Relaxed structures: Nb3In

In Nb3In, one In atom in 8 was replaced by Na, Zr or Ir. All runs used one cell of 32 atoms, in which the atoms and the lattice relaxed.

Na substituting for In in Nb3In (Pm-3n), 1 in 8, relaxed in r2SCAN:
{"group": "Im-3", "cell": {"a": 10.619}, "sites": [["In", "6b", 0, 0, 0.5], ["In", "8c", 0.25, 0.25, 0.25], ["Na", "2a", 0, 0, 0], ["Nb", "24g", 0, 0.1241, 0.2545], ["Nb", "24g", 0, 0.3741, 0.2501]]}

Na substituting for In in Nb3In (Pm-3n), 1 in 8, relaxed in PBEsol:
{"group": "Im-3", "cell": {"a": 10.525}, "sites": [["In", "6b", 0, 0, 0.5], ["In", "8c", 0.25, 0.25, 0.25], ["Na", "2a", 0, 0, 0], ["Nb", "24g", 0, 0.1243, 0.2541], ["Nb", "24g", 0, 0.3742, 0.2501]]}

Na substituting for In in Nb3In (Pm-3n), 1 in 8, relaxed in r2SCAN+SOC:
{"group": "Im-3", "cell": {"a": 10.618}, "sites": [["In", "6b", 0, 0, 0.5], ["In", "8c", 0.25, 0.25, 0.25], ["Na", "2a", 0, 0, 0], ["Nb", "24g", 0, 0.124, 0.255], ["Nb", "24g", 0, 0.3739, 0.2499]]}

Na substituting for In in Nb3In (Pm-3n), 1 in 8, relaxed in HSE06:
{"group": "Im-3", "cell": {"a": 10.601}, "sites": [["In", "6b", 0, 0, 0.5], ["In", "8c", 0.25, 0.25, 0.25], ["Na", "2a", 0, 0, 0], ["Nb", "24g", 0, 0.121, 0.2623], ["Nb", "24g", 0, 0.3719, 0.2473]]}

Na substituting for In in Nb3In (Pm-3n), 1 in 8, relaxed in HISS:
{"group": "Im-3", "cell": {"a": 10.592}, "sites": [["In", "6b", 0, 0, 0.5], ["In", "8c", 0.25, 0.25, 0.25], ["Na", "2a", 0, 0, 0], ["Nb", "24g", 0, 0.121, 0.2631], ["Nb", "24g", 0, 0.3718, 0.2465]]}

Zr substituting for In in Nb3In (Pm-3n), 1 in 8, relaxed in r2SCAN:
{"group": "Im-3", "cell": {"a": 10.624}, "sites": [["In", "6b", 0, 0, 0.5], ["In", "8c", 0.25, 0.25, 0.25], ["Nb", "24g", 0, 0.1228, 0.2523], ["Nb", "24g", 0, 0.3759, 0.25], ["Zr", "2a", 0, 0, 0]]}

Zr substituting for In in Nb3In (Pm-3n), 1 in 8, relaxed in PBEsol:
{"group": "Im-3", "cell": {"a": 10.53}, "sites": [["In", "6b", 0, 0, 0.5], ["In", "8c", 0.25, 0.25, 0.25], ["Nb", "24g", 0, 0.1228, 0.252], ["Nb", "24g", 0, 0.376, 0.2499], ["Zr", "2a", 0, 0, 0]]}

Zr substituting for In in Nb3In (Pm-3n), 1 in 8, relaxed in r2SCAN+SOC:
{"group": "Im-3", "cell": {"a": 10.623}, "sites": [["In", "6b", 0, 0, 0.5], ["In", "8c", 0.25, 0.25, 0.25], ["Nb", "24g", 0, 0.1227, 0.2524], ["Nb", "24g", 0, 0.3759, 0.2497], ["Zr", "2a", 0, 0, 0]]}

Zr substituting for In in Nb3In (Pm-3n), 1 in 8, relaxed in HSE06:
{"group": "Im-3", "cell": {"a": 10.584}, "sites": [["In", "6b", 0, 0, 0.5], ["In", "8c", 0.25, 0.25, 0.25], ["Nb", "24g", 0, 0.121, 0.2534], ["Nb", "24g", 0, 0.3748, 0.2505], ["Zr", "2a", 0, 0, 0]]}

Zr substituting for In in Nb3In (Pm-3n), 1 in 8, relaxed in HISS:
{"group": "Im-3", "cell": {"a": 10.573}, "sites": [["In", "6b", 0, 0, 0.5], ["In", "8c", 0.25, 0.25, 0.25], ["Nb", "24g", 0, 0.1212, 0.2538], ["Nb", "24g", 0, 0.3747, 0.2504], ["Zr", "2a", 0, 0, 0]]}

Ir substituting for In in Nb3In (Pm-3n), 1 in 8, relaxed in r2SCAN:
{"group": "Im-3", "cell": {"a": 10.572}, "sites": [["In", "6b", 0, 0, 0.5], ["In", "8c", 0.25, 0.25, 0.25], ["Ir", "2a", 0, 0, 0], ["Nb", "24g", 0, 0.1206, 0.2457], ["Nb", "24g", 0, 0.3728, 0.2489]]}

Ir substituting for In in Nb3In (Pm-3n), 1 in 8, relaxed in PBEsol:
{"group": "Im-3", "cell": {"a": 10.481}, "sites": [["In", "6b", 0, 0, 0.5], ["In", "8c", 0.25, 0.25, 0.25], ["Ir", "2a", 0, 0, 0], ["Nb", "24g", 0, 0.1211, 0.2451], ["Nb", "24g", 0, 0.3737, 0.2491]]}

Ir substituting for In in Nb3In (Pm-3n), 1 in 8, relaxed in r2SCAN+SOC:
{"group": "Im-3", "cell": {"a": 10.57}, "sites": [["In", "6b", 0, 0, 0.5], ["In", "8c", 0.25, 0.25, 0.25], ["Ir", "2a", 0, 0, 0], ["Nb", "24g", 0, 0.1206, 0.2456], ["Nb", "24g", 0, 0.373, 0.2488]]}

Ir substituting for In in Nb3In (Pm-3n), 1 in 8, relaxed in HSE06:
{"group": "Im-3", "cell": {"a": 10.534}, "sites": [["In", "6b", 0, 0, 0.5], ["In", "8c", 0.25, 0.25, 0.25], ["Ir", "2a", 0, 0, 0], ["Nb", "24g", 0, 0.1194, 0.2465], ["Nb", "24g", 0, 0.3711, 0.2488]]}

Ir substituting for In in Nb3In (Pm-3n), 1 in 8, relaxed in HISS:
{"group": "Im-3", "cell": {"a": 10.524}, "sites": [["In", "6b", 0, 0, 0.5], ["In", "8c", 0.25, 0.25, 0.25], ["Ir", "2a", 0, 0, 0], ["Nb", "24g", 0, 0.1189, 0.2468], ["Nb", "24g", 0, 0.3706, 0.2482]]}
